Relaxed structures: Ge11Si5

In Ge11Si5, every Si atom was replaced by C or Sn. Each began in the structure of Ge11Si5, and the atoms and the lattice relaxed within its symmetry.

Ge11Si5 (P3m1), relaxed in r2SCAN:
{"group": "P3m1", "cell": {"a": 3.949, "c": 25.93}, "sites": [["Ge", "1a", 0, 0, 0.0495], ["Ge", "1a", 0, 0, 0.4503], ["Ge", "1a", 0, 0, 0.5446], ["Ge", "1a", 0, 0, 0.7048], ["Ge", "1a", 0, 0, 0.9552], ["Ge", "1b", "1/3", "2/3", 0.0822], ["Ge", "1b", "1/3", "2/3", 0.577], ["Ge", "1b", "1/3", "2/3", 0.6721], ["Ge", "1c", "2/3", "1/3", 0.4176], ["Ge", "1c", "2/3", "1/3", 0.8273], ["Ge", "1c", "2/3", "1/3", 0.9227], ["Si", "1a", 0, 0, 0.2044], ["Si", "1a", 0, 0, 0.2954], ["Si", "1a", 0, 0, 0.7971], ["Si", "1b", "1/3", "2/3", 0.1756], ["Si", "1c", "2/3", "1/3", 0.3242]]}

Ge11Si5 (P3m1), relaxed in PBEsol:
{"group": "P3m1", "cell": {"a": 3.946, "c": 25.891}, "sites": [["Ge", "1a", 0, 0, 0.0498], ["Ge", "1a", 0, 0, 0.4499], ["Ge", "1a", 0, 0, 0.5443], ["Ge", "1a", 0, 0, 0.7048], ["Ge", "1a", 0, 0, 0.9555], ["Ge", "1b", "1/3", "2/3", 0.0827], ["Ge", "1b", "1/3", "2/3", 0.5769], ["Ge", "1b", "1/3", "2/3", 0.672], ["Ge", "1c", "2/3", "1/3", 0.4171], ["Ge", "1c", "2/3", "1/3", 0.8274], ["Ge", "1c", "2/3", "1/3", 0.9229], ["Si", "1a", 0, 0, 0.2044], ["Si", "1a", 0, 0, 0.2953], ["Si", "1a", 0, 0, 0.7972], ["Si", "1b", "1/3", "2/3", 0.176], ["Si", "1c", "2/3", "1/3", 0.3237]]}

Ge11C5 (P3m1), unstable to distortion according to a learned potential, relaxed in PBEsol:
{"group": "P3m1", "cell": {"a": 3.646, "c": 23.757}, "sites": [["C", "1a", 0, 0, 0.2197], ["C", "1a", 0, 0, 0.2788], ["C", "1a", 0, 0, 0.7992], ["C", "1b", "1/3", "2/3", 0.2001], ["C", "1c", "2/3", "1/3", 0.2983], ["Ge", "1a", 0, 0, 0.072], ["Ge", "1a", 0, 0, 0.4261], ["Ge", "1a", 0, 0, 0.5274], ["Ge", "1a", 0, 0, 0.7157], ["Ge", "1a", 0, 0, 0.9707], ["Ge", "1b", "1/3", "2/3", 0.1176], ["Ge", "1b", "1/3", "2/3", 0.5705], ["Ge", "1b", "1/3", "2/3", 0.6723], ["Ge", "1c", "2/3", "1/3", 0.3809], ["Ge", "1c", "2/3", "1/3", 0.8236], ["Ge", "1c", "2/3", "1/3", 0.9272]]}

Ge11Sn5 (P3m1), relaxed in r2SCAN:
{"group": "P3m1", "cell": {"a": 4.197, "c": 27.896}, "sites": [["Ge", "1a", 0, 0, 0.0335], ["Ge", "1a", 0, 0, 0.4671], ["Ge", "1a", 0, 0, 0.5554], ["Ge", "1a", 0, 0, 0.6999], ["Ge", "1a", 0, 0, 0.9452], ["Ge", "1b", "1/3", "2/3", 0.0606], ["Ge", "1b", "1/3", "2/3", 0.5829], ["Ge", "1b", "1/3", "2/3", 0.6725], ["Ge", "1c", "2/3", "1/3", 0.4401], ["Ge", "1c", "2/3", "1/3", 0.8288], ["Ge", "1c", "2/3", "1/3", 0.9178], ["Sn", "1a", 0, 0, 0.2006], ["Sn", "1a", 0, 0, 0.3001], ["Sn", "1a", 0, 0, 0.7948], ["Sn", "1b", "1/3", "2/3", 0.1559], ["Sn", "1c", "2/3", "1/3", 0.3448]]}

Ge11Sn5 (P3m1), relaxed in PBEsol:
{"group": "P3m1", "cell": {"a": 4.183, "c": 27.892}, "sites": [["Ge", "1a", 0, 0, 0.0332], ["Ge", "1a", 0, 0, 0.4674], ["Ge", "1a", 0, 0, 0.5557], ["Ge", "1a", 0, 0, 0.6998], ["Ge", "1a", 0, 0, 0.945], ["Ge", "1b", "1/3", "2/3", 0.0602], ["Ge", "1b", "1/3", "2/3", 0.583], ["Ge", "1b", "1/3", "2/3", 0.6726], ["Ge", "1c", "2/3", "1/3", 0.4406], ["Ge", "1c", "2/3", "1/3", 0.8287], ["Ge", "1c", "2/3", "1/3", 0.9177], ["Sn", "1a", 0, 0, 0.2007], ["Sn", "1a", 0, 0, 0.3], ["Sn", "1a", 0, 0, 0.7945], ["Sn", "1b", "1/3", "2/3", 0.1554], ["Sn", "1c", "2/3", "1/3", 0.3454]]}
